Crystal record: Cs2PbClI3 (Immm)

This crystal was derived from Cs2CaClI3 (Immm) by replacing Ca by Cd, then replacing Cd by Pb.

We optimised the atoms and lattice with plane-wave HSE06 in VASP, keeping the symmetry. For comparison we relaxed it with r2SCAN (VASP), the machine-learned potential PET-OMat-S and rSCAN (VASP).

Computing times, on virtual CPUs of a shared Intel Xeon server
Method | k-points | One run
HSE06 (VASP) | 3×3×3 | 7 min on 4 CPUs
r2SCAN (VASP) | 5×5×5 | 7 min on 2 CPUs
rSCAN (VASP) | 5×5×5 | 4 min on 6 CPUs
PET-OMat-S | n/a | under 1 s on 1 CPU
One run is the wall time to compute the 7-atom cell from scratch, at fixed geometry with those k-points, plus any analysis of its bands, orbitals and charges, which differs between methods. Semilocal runs correct the energies, forces and stresses of HSE06 (VASP) for a coarse k-mesh, and a single run's time leaves them out.

A machine-learned potential finds that this structure, once disturbed, distorts and gains at least 8 meV per atom. Spin-orbit coupling is left out of the properties listed below, though the crystal holds I and Pb. The formation energy's elemental references include the I2 molecule. The HSE06 k-mesh is coarse, which can put its gap about 0.05 eV off.

Orthorhombic, Immm (No. 71), with a = 5.698 Å, b = 6.301 Å, c = 19.709 Å
Cl 2b (1/2, 0, 0)
Pb 2a (0, 0, 0)
I 2d (0, 1/2, 0), 4i (0, 0, 0.1640)
Cs 4i (0, 0, 0.3598)

Cs has 7 I at 3.86 to 4.27 Å; Pb has 2 Cl at 2.85 and 4 I at 3.15 to 3.23 Å.

Property | HSE06 | r2SCAN | PET-OMat-S | rSCAN
Band gap (eV) | 2.59 | 2.31 | n/a | 2.29
Formation energy (eV/atom) | −1.452 | −1.595 | −1.433 | −1.558
Volume per atom (Å³) | 50.55 | 49.87 | 51.66 | 50.00
Harmonic-mean electron mass (m_e) | 0.215 | 0.218 | n/a | 0.219
Harmonic-mean hole mass (m_e) | 0.31 | 0.33 | n/a | 0.33
Highest TO phonon at Γ (cm⁻¹) | n/a | n/a | 97 | n/a

In HSE06 the gap is direct. Local-orbital PBEsol in the program SIESTA disagrees on the highest TO phonon at Γ, giving 162 cm⁻¹. PBEsol in the program VASP disagrees on the highest TO phonon at Γ, giving 135 cm⁻¹.

At 0 K, PBEsol in the program VASP finds it unstable, with imaginary vibration at the zone centre (down to 28i cm⁻¹).